Relaxed structures: MoWS2Te2

One point defect at a time was put into strained MoWS2Te2: Te vacancy; W vacancy; H interstitial. The perfect cell has 24 atoms. Its lattice was held, and the atoms relaxed.

MoWS2Te2 (P-6m2), under -0.75% of biaxial strain in the (0001) plane (on the ordered crystal's own axes), relaxed in PBE+D3(BJ) (VASP):
{"group": "P-6m2", "cell": {"a": 3.283, "c": 13.018}, "sites": [["Mo", "1c", "1/3", "2/3", 0], ["S", "2h", "1/3", "2/3", 0.3823], ["Te", "2i", "2/3", "1/3", 0.1463], ["W", "1f", "2/3", "1/3", 0.5]]}

A neutral Te vacancy in MoWS2Te2 (P-6m2), under -0.75% of biaxial strain in the (0001) plane (on the ordered crystal's own axes), 24-atom cell, relaxed in PBE+D3(BJ) (VASP):
{"group": "P3m1", "cell": {"a": 6.566, "c": 13.018}, "sites": [["Mo", "1c", "2/3", "1/3", 0.0022], ["Mo", "3d", 0.1556, 0.3111, 0.0001], ["S", "1c", "2/3", "1/3", 0.3812], ["S", "1c", "2/3", "1/3", 0.6169], ["S", "3d", 0.1662, 0.3323, 0.3815], ["S", "3d", 0.1671, 0.3341, 0.6169], ["Te", "1a", 0, 0, 0.8458], ["Te", "3d", 0.0009, 0.5004, 0.1461], ["Te", "3d", 0.0055, 0.5027, 0.8589], ["W", "1a", 0, 0, 0.4997], ["W", "3d", 0.5, 0, 0.4991]]}

A neutral W vacancy in MoWS2Te2 (P-6m2), under -0.75% of biaxial strain in the (0001) plane (on the ordered crystal's own axes), 24-atom cell, relaxed in PBE+D3(BJ) (VASP):
{"group": "P-6m2", "cell": {"a": 6.566, "c": 13.018}, "sites": [["Mo", "1c", "1/3", "2/3", 0], ["Mo", "3j", 0.3321, 0.1661, 0], ["S", "2h", "1/3", "2/3", 0.3866], ["S", "6n", 0.3244, 0.1622, 0.3821], ["Te", "2i", "2/3", "1/3", 0.1472], ["Te", "6n", 0.1668, 0.3336, 0.1489], ["W", "3k", 0.1582, 0.3165, 0.5]]}

A neutral H interstitial in MoWS2Te2 (P-6m2), under -0.75% of biaxial strain in the (0001) plane (on the ordered crystal's own axes), 24-atom cell, relaxed in PBE+D3(BJ) (VASP):
{"group": "P-6m2", "cell": {"a": 6.566, "c": 13.018}, "sites": [["H", "1d", "1/3", "2/3", 0.5], ["Mo", "1f", "2/3", "1/3", 0.5], ["Mo", "3k", 0.1652, 0.3303, 0.5], ["S", "2i", "2/3", "1/3", 0.1178], ["S", "6n", 0.1667, 0.3334, 0.1178], ["Te", "2g", 0, 0, 0.3512], ["Te", "6n", 0.5011, 0.0022, 0.3512], ["W", "1a", 0, 0, 0], ["W", "3j", 0.5001, 0.0002, 0]]}
